Relaxed structures: W4Mo3

In W4Mo3, every Mo atom was replaced by Cr, Nb or Ta. Each began in the structure of W4Mo3, and the atoms and the lattice relaxed within its symmetry.

W4Nb3 (C2/m), held on the lattice of W4Mo3, relaxed in PBEsol (VASP):
{"group": "C2/m", "cell": {"a": 9.446, "b": 4.444, "c": 5.219, "beta": 95.69}, "sites": [["Nb", "2b", 0, 0.5, 0], ["Nb", "4i", 0.0717, 0, 0.2861], ["W", "4i", 0.1431, 0.5, 0.5718], ["W", "4i", 0.2153, 0, 0.8551]]}
